Computed properties of Sc5RuAl4 (P4/mmm)

The starting structure is a calculated one from the Alexandria database (agm003639510).

Method
r2SCAN: meta-GGA DFT (our DFT code), gave the structure
PBEsol: plane-wave DFT (our DFT code), relaxed for itself

Computing times, on virtual CPUs of a shared AMD EPYC server
Method | k-points | One run
r2SCAN (our DFT code) | 10×10×2 | 47 s on 1 CPU
PBEsol (our DFT code) | 10×10×2 | 32 s on 1 CPU
MS-PBEl (VASP) | 10×10×2 | not given
r2SCAN+D3(BJ) (our DFT code) | 10×10×2 | 35 s on 1 CPU
HSE06 (our DFT code) | 10×10×2 | 45 s on 4 CPUs
HSEsol (our DFT code) | 10×10×2 | 48 s on 4 CPUs
PBEsol+DMFT (w2dynamics) | 10×10×2 | not given
One run is the wall time to compute the 10-atom cell from scratch, at fixed geometry with those k-points, plus any analysis of its bands, orbitals and charges, which differs between methods. DMFT's k-points and times are for primitive cells, which can have fewer atoms, and one run covers its bands and all the iterations of its loop.

The resistivity is only the part that phonons cause in a perfect, ordered crystal, by the Boltzmann equation with harmonic phonons and no thermal expansion. In tests, half of 74 compounds measured 1.1 to 2 times r2SCAN's value, or 1.2 to 2.1 times PBEsol's, in part from their defects. A quarter measured more, carbides often several times as much, and a few about a third less than was computed. The mean over directions is the inverse of the mean conductivity, and is near a polycrystal's value.

Structure
The crystal is tetragonal (P4/mmm). Its primitive cell in JSON:
{"lattice_angstrom": [[3.3276, 0.0, 0.0], [0.0, 3.3276, 0.0], [0.0, 0.0, 16.7822]], "species": ["Al", "Al", "Al", "Al", "Sc", "Sc", "Sc", "Sc", "Sc", "Ru"], "fractional": [[0.5, 0.5, 0.1028], [0.5, 0.5, 0.8972], [0.5, 0.5, 0.309], [0.5, 0.5, 0.691], [0.0, 0.0, 0.0], [0.0, 0.0, 0.2057], [0.0, 0.0, 0.7943], [0.0, 0.0, 0.4111], [0.0, 0.0, 0.5889], [0.5, 0.5, 0.5]]}

Properties
Property | Method and value
Formation energy (eV/atom) | r2SCAN gives −0.564, PBEsol gives −0.521
Volume per atom (Å³) | r2SCAN gives 18.58, PBEsol gives 18.15
Resistivity from phonons at 300 K (mean over directions), in μΩ cm | r2SCAN gives 22.6, PBEsol gives 24.0
Bulk modulus (GPa) | PBEsol gives 93

It has no band gap in r2SCAN, and the states at the Fermi level are mainly Sc d. It has none in HSE06 or HSEsol either. Dynamical mean-field theory (PBEsol+DMFT in w2dynamics; U = 4.7 eV and J = 0.62 eV on Ru d) describes the paramagnet at 600 K. Such results depend on U and J. The paramagnet is a Fermi liquid. It has a mass enhancement of 1.0 and no large unscreened d moment.

Stability
At 0 K, r2SCAN finds no imaginary vibration in a supercell of 320 atoms.